Relaxed structures: Cu3N

In Cu3N, one Cu atom in 24 was replaced by Ga or As. All runs used one cell of 32 atoms, in which the atoms and the lattice relaxed.

Ga substituting for Cu in Cu3N (Pm-3m), 1 in 24, relaxed in r2SCAN:
{"group": "Amm2", "cell": {"a": 7.623, "b": 10.731, "c": 10.66}, "sites": [["Cu", "2a", 0, 0, 0.2552], ["Cu", "2a", 0, 0, 0.7576], ["Cu", "2b", 0.5, 0, 0.7608], ["Cu", "4d", 0, 0.2479, 0.5066], ["Cu", "4e", 0.5, 0.2496, 0.5082], ["Cu", "8f", 0.2479, 0.1272, 0.8806], ["Cu", "8f", 0.2484, 0.1233, 0.6304], ["Cu", "8f", 0.2587, 0.1238, 0.133], ["Cu", "8f", 0.2598, 0.1228, 0.3799], ["Ga", "2b", 0.5, 0, 0.0171], ["N", "4c", 0.244, 0, 0.2573], ["N", "4c", 0.2485, 0, 0.756], ["N", "8f", 0.2485, 0.2472, 0.5064]]}

Ga substituting for Cu in Cu3N (Pm-3m), 1 in 24, relaxed in PBEsol:
{"group": "Amm2", "cell": {"a": 7.563, "b": 10.657, "c": 10.6}, "sites": [["Cu", "2a", 0, 0, 0.2549], ["Cu", "2a", 0, 0, 0.7583], ["Cu", "2b", 0.5, 0, 0.7612], ["Cu", "4d", 0, 0.2498, 0.5075], ["Cu", "4e", 0.5, 0.2483, 0.0073], ["Cu", "8f", 0.2498, 0.1243, 0.6309], ["Cu", "8f", 0.25, 0.1261, 0.8814], ["Cu", "8f", 0.2607, 0.1236, 0.3797], ["Cu", "8f", 0.2609, 0.1229, 0.1325], ["Ga", "2b", 0.5, 0, 0.0146], ["N", "4c", 0.2449, 0, 0.258], ["N", "4c", 0.2482, 0, 0.7552], ["N", "8f", 0.2478, 0.2472, 0.5064]]}

Ga substituting for Cu in Cu3N (Pm-3m), 1 in 24, relaxed in r2SCAN+D3(BJ):
{"group": "Amm2", "cell": {"a": 7.554, "b": 10.668, "c": 10.602}, "sites": [["Cu", "2a", 0, 0, 0.2555], ["Cu", "2a", 0, 0, 0.7579], ["Cu", "2b", 0.5, 0, 0.7616], ["Cu", "4d", 0, 0.2489, 0.5069], ["Cu", "4e", 0.5, 0.2484, 0.0074], ["Cu", "8f", 0.249, 0.124, 0.6308], ["Cu", "8f", 0.2494, 0.1263, 0.8813], ["Cu", "8f", 0.2621, 0.1234, 0.3797], ["Cu", "8f", 0.2621, 0.1229, 0.1327], ["Ga", "2b", 0.5, 0, 0.0142], ["N", "4c", 0.2455, 0, 0.258], ["N", "4c", 0.2483, 0, 0.7554], ["N", "8f", 0.248, 0.2472, 0.5065]]}

As substituting for Cu in Cu3N (Pm-3m), 1 in 24, relaxed in r2SCAN:
{"group": "P4/mmm", "cell": {"a": 7.552, "c": 7.776}, "sites": [["As", "1a", 0, 0, 0], ["Cu", "1b", 0, 0, 0.5], ["Cu", "1c", 0.5, 0.5, 0], ["Cu", "1d", 0.5, 0.5, 0.5], ["Cu", "2e", 0, 0.5, 0.5], ["Cu", "2f", 0, 0.5, 0], ["Cu", "8s", 0, 0.251, 0.2568], ["Cu", "8t", 0.2501, 0.5, 0.2498], ["N", "2g", 0, 0, 0.2715], ["N", "2h", 0.5, 0.5, 0.2502], ["N", "4i", 0, 0.5, 0.249]]}

As substituting for Cu in Cu3N (Pm-3m), 1 in 24, relaxed in PBEsol:
{"group": "P4/mmm", "cell": {"a": 7.503, "c": 7.736}, "sites": [["As", "1a", 0, 0, 0], ["Cu", "1b", 0, 0, 0.5], ["Cu", "1c", 0.5, 0.5, 0], ["Cu", "1d", 0.5, 0.5, 0.5], ["Cu", "2e", 0, 0.5, 0.5], ["Cu", "2f", 0, 0.5, 0], ["Cu", "8s", 0, 0.251, 0.2526], ["Cu", "8t", 0.2501, 0.5, 0.2505], ["N", "2g", 0, 0, 0.2721], ["N", "2h", 0.5, 0.5, 0.2501], ["N", "4i", 0, 0.5, 0.2494]]}

As substituting for Cu in Cu3N (Pm-3m), 1 in 24, relaxed in r2SCAN+D3(BJ):
{"group": "P4/mmm", "cell": {"a": 7.514, "c": 7.726}, "sites": [["As", "1a", 0, 0, 0], ["Cu", "1b", 0, 0, 0.5], ["Cu", "1c", 0.5, 0.5, 0], ["Cu", "1d", 0.5, 0.5, 0.5], ["Cu", "2e", 0, 0.5, 0.5], ["Cu", "2f", 0, 0.5, 0], ["Cu", "8s", 0, 0.2511, 0.2567], ["Cu", "8t", 0.2501, 0.5, 0.2496], ["N", "2g", 0, 0, 0.271], ["N", "2h", 0.5, 0.5, 0.2503], ["N", "4i", 0, 0.5, 0.249]]}
